Crystal record: Ti2NbMoSi4 (Pmmm)

Ti2NbMoSi4 was built from Ti2NbVSi4 (Pmm2; itself made from TiSi by substitution) by replacing V by Mo.

VASP relaxed the cell in r2SCAN, with PBE PAW potentials (Si, Ti_sv, Nb_sv, Mo_sv), a 500 eV cutoff, Gaussian smearing of 0.1 eV. That geometry also served for the hybrid HSE06 (VASP) and RPA@r2SCAN (VASP). A copy was also relaxed with PBEsol (VASP).

Computing times, on virtual CPUs of a shared AMD EPYC server
Method | k-points | One run
r2SCAN (VASP) | 12×6×9 | not given
r2SCAN (GPAW) | 12×6×9 | 8.3 min on 8 CPUs
PBEsol (VASP) | 12×6×9 | not given
HSE06 (VASP) | 10×6×8 | not given
RPA@r2SCAN (VASP) | n/a | not given
One run is the wall time to compute the 8-atom cell from scratch, at fixed geometry with those k-points, plus any analysis of its bands, orbitals and charges, which differs between methods. HSE06 (VASP) takes its exact exchange from every second k-point along each axis. The RPA's time for a cell covers about twenty starts of its program, on the primitive cell and several k-meshes, which count as one run.

A machine-learned potential finds that this structure, once disturbed, distorts and gains at least 33 meV per atom. The RPA's numerical error is about 5 meV per atom in a crystal with a clear gap and 15 in one without, or at times three times that, so it doesn't resolve smaller differences. HSE06 tends to make a metal's bands too wide and its moments too large, so a GGA is often nearer to measurement. The density of states is a broadened average over interpolated bands, and can be 20% or more from the value at the Fermi level itself.

The crystal is orthorhombic (Pmmm). Its primitive cell in POSCAR format:
Ti2NbMoSi4
1.0
0 3.4978 0
7.4837 0 0
0 0 -4.5094
Si Ti Mo Nb
4 2 1 1
Direct
0 0.7568 0.5508
0 0.2432 0.5508
0.5 0.2507 0.0508
0.5 0.7493 0.0508
0 0.5 0.0508
0.5 0 0.5508
0 0 0.0508
0.5 0.5 0.5508

Property | r2SCAN | HSE06 | PBEsol | RPA@r2SCAN
Formation energy (eV/atom) | −0.392 | n/a | −0.480 | −0.347
Volume per atom (Å³) | 14.76 | n/a | 14.49 | n/a
Density of states at E_F (states/eV per atom) | 0.48 | 0.36 | 0.54 | n/a

It has no band gap in r2SCAN, and the states at the Fermi level are mainly Ti d and Mo d. It has none in HSE06 either. VdW-DF2 in the program VASP disagrees on the formation energy, giving −0.113 eV/atom.

At 0 K, the machine-learned potential MACE-MPA-0 finds it unstable, with imaginary vibration at the zone centre (down to 69i cm⁻¹).